Relaxed structures: NbTi3O8

One point defect at a time was put into NbTi3O8: O vacancy (site 2 of 3); Ti vacancy (site 2 of 2). The perfect cell has 36 atoms. Its lattice was held, and the atoms relaxed.

NbTi3O8 (Immm), relaxed in r2SCAN:
{"group": "Immm", "cell": {"a": 5.962, "b": 6.565, "c": 6.612}, "sites": [["Nb", "2c", 0, 0, 0.5], ["O", "4g", 0, 0.1951, 0], ["O", "4h", 0, 0.305, 0.5], ["O", "8m", 0.2473, 0.5, 0.1982], ["Ti", "2d", 0, 0.5, 0], ["Ti", "4e", 0.2463, 0, 0]]}

A neutral O vacancy (site 2 of 3) in NbTi3O8 (Immm), 36-atom cell, relaxed in r2SCAN:
{"group": "Imm2", "cell": {"a": 6.612, "b": 17.886, "c": 6.565}, "sites": [["Nb", "2b", 0, 0.5, 0.5601], ["Nb", "4d", 0, 0.1631, 0.5019], ["O", "2a", 0, 0, 0.1987], ["O", "2a", 0, 0, 0.8011], ["O", "2b", 0, 0.5, 0.8455], ["O", "4d", 0, 0.1618, 0.1987], ["O", "4d", 0, 0.1638, 0.8028], ["O", "4d", 0, 0.3259, 0.7917], ["O", "4d", 0, 0.3305, 0.1937], ["O", "8e", 0.1932, 0.4204, 0.4932], ["O", "8e", 0.2013, 0.2506, 0.4951], ["O", "8e", 0.2117, 0.0809, 0.5084], ["Ti", "2a", 0, 0, 0.4998], ["Ti", "4d", 0, 0.0796, 0.9962], ["Ti", "4d", 0, 0.2428, 0.0047], ["Ti", "4d", 0, 0.3289, 0.4875], ["Ti", "4d", 0, 0.3996, 0.9792]]}

A neutral O vacancy (site 2 of 3) in NbTi3O8 (Immm), 36-atom cell, relaxed in PBEsol:
{"group": "Imm2", "cell": {"a": 6.604, "b": 17.775, "c": 6.556}, "sites": [["Nb", "2b", 0, 0.5, 0.561], ["Nb", "4d", 0, 0.1636, 0.5023], ["O", "2a", 0, 0, 0.1985], ["O", "2a", 0, 0, 0.8], ["O", "2b", 0, 0.5, 0.8472], ["O", "4d", 0, 0.1612, 0.1989], ["O", "4d", 0, 0.1642, 0.8031], ["O", "4d", 0, 0.3248, 0.792], ["O", "4d", 0, 0.3309, 0.1934], ["O", "8e", 0.1937, 0.4204, 0.4928], ["O", "8e", 0.2014, 0.2506, 0.4953], ["O", "8e", 0.2112, 0.081, 0.5077], ["Ti", "2a", 0, 0, 0.4985], ["Ti", "4d", 0, 0.0796, 0.9953], ["Ti", "4d", 0, 0.2425, 0.007], ["Ti", "4d", 0, 0.3294, 0.4884], ["Ti", "4d", 0, 0.3994, 0.9777]]}

A neutral Ti vacancy (site 2 of 2) in NbTi3O8 (Immm), 36-atom cell, relaxed in r2SCAN:
35
Lattice="0 0 -6.5651 0 6.6118 0 8.9428 -3.3059 -3.2826" pbc="T T T"
O 8.933 3.279 -8.601
O 5.922 3.308 -8.528
O 8.931 0.007 -7.851
O 5.904 0.011 -7.848
Ti 7.412 0.016 -6.659
O 1.494 2.002 -6.551
Ti 3.072 3.366 -6.593
O 1.492 4.579 -6.553
O 7.331 -1.871 -6.533
Ti 1.346 -0.068 -6.547
Ti 4.421 0.067 -6.532
O 7.319 1.893 -6.533
O 4.423 2.007 -6.545
Nb 6.181 3.326 -6.521
O 4.432 4.622 -6.546
O 5.908 0.011 -5.256
O 8.927 0.004 -5.293
O 2.993 0.002 -5.246
O 3.009 3.317 -4.567
O 5.922 3.308 -4.547
O 8.926 3.285 -4.473
Nb 8.929 -0.123 -3.381
Ti 1.505 3.322 -3.373
O 4.493 -1.299 -3.263
O 7.422 -1.304 -3.265
Nb 2.735 0.021 -3.251
Ti 5.844 0.06 -3.317
O 4.484 1.316 -3.265
O 7.424 1.273 -3.265
O 1.585 1.435 -3.246
Ti 7.57 3.238 -3.244
Ti 4.495 3.374 -3.241
O 1.597 5.199 -3.245
O 3.01 3.317 -1.974
O 2.994 0.002 -1.266

A neutral Ti vacancy (site 2 of 2) in NbTi3O8 (Immm), 36-atom cell, relaxed in PBEsol:
35
Lattice="0 0 -6.5561 0 6.6044 0 8.8875 -3.3022 -3.2781" pbc="T T T"
O 8.879 3.28 -8.587
O 5.883 3.304 -8.514
O 5.867 0.011 -7.841
O 8.876 0.004 -7.844
Ti 7.367 0.013 -6.644
Ti 3.051 3.36 -6.583
O 7.286 -1.868 -6.522
Ti 1.34 -0.062 -6.541
Ti 4.398 0.062 -6.529
O 7.277 1.888 -6.523
O 1.491 1.998 -6.542
O 4.397 2.005 -6.537
Nb 6.135 3.319 -6.514
O 1.479 4.577 -6.544
O 4.406 4.621 -6.538
O 8.872 0 -5.286
O 2.978 0.002 -5.238
O 5.876 0.012 -5.248
O 2.992 3.314 -4.563
O 5.881 3.304 -4.542
O 8.87 3.285 -4.472
Nb 8.874 -0.115 -3.369
Ti 1.495 3.315 -3.364
O 4.464 -1.297 -3.259
O 7.37 -1.304 -3.259
Nb 2.725 0.017 -3.251
Ti 5.81 0.057 -3.312
O 4.454 1.319 -3.26
O 7.382 1.275 -3.261
O 1.575 1.434 -3.238
Ti 7.521 3.24 -3.24
Ti 4.463 3.363 -3.239
O 1.583 5.19 -3.238
O 2.987 3.314 -1.97
O 2.979 0.002 -1.266
